Orthorhombic TiNiGe4 from first principles

The starting structure is that of TiSi2 (Fddd), with Si replaced by Ge and half of the Ti replaced by Ni in one ordered arrangement.

Our DFT code relaxed the cell in r2SCAN, with our DFT code's soft PAW datasets, plane waves to 500 eV, Gaussian smearing of 0.1 eV. A copy was also relaxed with the hybrid HSE06 (our DFT code) and PBEsol (our DFT code).

Computing times, on virtual CPUs of a shared AMD EPYC server
Method | k-points | One run
r2SCAN (our DFT code) | 10×10×10 | 2.1 min on 1 CPU
r2SCAN (VASP) | 10×10×10 | not given
PBEsol (our DFT code) | 10×10×10 | 72 s on 1 CPU
MS1 (VASP) | 10×10×10 | not given
r2SCAN+rVV10 (our DFT code) | 10×10×10 | 73 s on 1 CPU
HSE06 (our DFT code) | 8×8×8 | 85 s on 6 CPUs
HSEsol+SOC (our DFT code) | 8×8×8 | 4.7 min on 16 CPUs
PBEsol+DMFT (w2dynamics) | 8×8×8 | not given
One run is the wall time to compute the 6-atom cell from scratch, at fixed geometry with those k-points, plus any analysis of its bands, orbitals and charges, which differs between methods. DMFT's k-points and times are for primitive cells, which can have fewer atoms, and one run covers its bands and all the iterations of its loop.

A machine-learned potential finds that this structure, once disturbed, distorts and gains at least 65 meV per atom. The properties listed below are for a state with no moment on Ni. HSE06 tends to make a metal's bands too wide and its moments too large, so a GGA is often nearer to measurement. The density of states is a broadened average over interpolated bands, and can be 20% or more from the value at the Fermi level itself.

The crystal is orthorhombic (F222). Its primitive cell in JSON:
{"lattice_angstrom": [[0.0, 4.1883, 4.2466], [2.6505, 0.0, 4.2466], [2.6505, 4.1883, 0.0]], "species": ["Ti", "Ni", "Ge", "Ge", "Ge", "Ge"], "fractional": [[0.75, 0.75, 0.75], [0.5, 0.5, 0.5], [0.8035, 0.1965, 0.8035], [0.1965, 0.8035, 0.1965], [0.0732, 0.4268, 0.0732], [0.4268, 0.0732, 0.4268]]}

Formation energy (eV/atom): r2SCAN gives 0.003, HSE06 gives −0.058, PBEsol gives −0.158
Volume per atom (Å³): r2SCAN gives 15.71, HSE06 gives 15.58, PBEsol gives 15.24
Density of states at E_F (states/eV per atom): r2SCAN gives 0.50, HSE06 gives 0.38, PBEsol gives 0.54
Highest phonon at Γ (cm⁻¹): HSE06 gives 361, PBEsol gives 338

It has no band gap in r2SCAN, and the states at the Fermi level are mainly Ge p, Ti d and Ni d. It has none in HSE06 or HSEsol+SOC either. Dynamical mean-field theory (PBEsol+DMFT in w2dynamics; U = 8.5 eV and J = 0.93 eV on Ni d; U = 3.7 eV and J = 0.57 eV on Ti d) describes the paramagnet at 600 K. Such results depend on U and J. The paramagnet is a Fermi liquid. It has a mass enhancement of 1.1 and no large unscreened d moment.

At 0 K, PBEsol finds it unstable, with imaginary vibration at the zone centre (down to 60i cm⁻¹).